KBiZr2O6 (Pmm2)

This crystal was modelled from KLaZr2O6 (Pmm2; itself made from BaTiO3 by substitution) by replacing La by Bi.

Structure relaxed by PBE in the program Quantum ESPRESSO. Also run on that structure: the hybrid HSE06@PBE (GPAW) and SCAN (VASP). Relaxed separately: the machine-learned potential SevenNet-0.

Computing times, on virtual CPUs of a shared server
Method | k-points | One run
PBE (Quantum ESPRESSO) | 7×3×7 | 3.1 min on 2 CPUs
SCAN (VASP) | 7×3×7 | not given
HSE06@PBE (GPAW) | 4×2×4 | not given
SevenNet-0 | n/a | under 1 s on 1 CPU
One run is the wall time to compute the 10-atom cell from scratch, at fixed geometry with those k-points, plus any analysis of its bands, orbitals and charges, which differs between methods.

A machine-learned potential finds that this structure, once disturbed, distorts and gains at least 11 meV per atom. Spin-orbit coupling is left out of the properties listed below, though the crystal holds Bi.

data_KBiZr2O6
_symmetry_space_group_name_H-M 'Pmm2'
_symmetry_Int_Tables_number 25
_cell_length_a 4.141
_cell_length_b 8.408
_cell_length_c 4.251
_cell_angle_alpha 90
_cell_angle_beta 90
_cell_angle_gamma 90
loop_
_atom_site_label
_atom_site_fract_x
_atom_site_fract_y
_atom_site_fract_z
O1 0.5 0.2864 0.9644
O2 0 0 0.9384
O3 0 0.2551 0.4437
O4 0 0.5 0.0132
K1 0.5 0 0.4092
Zr1 0 0.2426 0.9086
Bi1 0.5 0.5 0.2859

Bi has 4 O at 2.26 to 2.37 Å.

At 0 K, SevenNet-0 finds a vibration that is very soft or unstable.

Property | PBE | HSE06@PBE | SevenNet-0 | SCAN
Band gap (eV) | 3.30 | 4.77 | n/a | 3.58
Formation energy (eV/atom) | −2.602 | n/a | −2.590 | n/a
Volume per atom (Å³) | 14.80 | n/a | 15.09 | n/a

In PBE the gap is nearly direct; the valence edge is mainly O p; the conduction edge is mainly Bi p and O p.

A sample of this composition has been made, with a cell that fits Pm-3m (Lelievre et al., 2023).